Relaxed structures: YTaO4

In YTaO4, every Y atom was replaced by Sc or La. Each began in the structure of YTaO4, and the atoms and the lattice relaxed within its symmetry.

ScTaO4 (P-4m2), held on the lattice of YTaO4, relaxed in LDA (VASP):
{"group": "P-4m2", "cell": {"a": 3.533, "c": 5.274}, "sites": [["O", "2g", 0, 0.5, 0.2971], ["O", "2g", 0, 0.5, 0.8308], ["Sc", "1c", 0.5, 0.5, 0.5], ["Ta", "1a", 0, 0, 0]]}
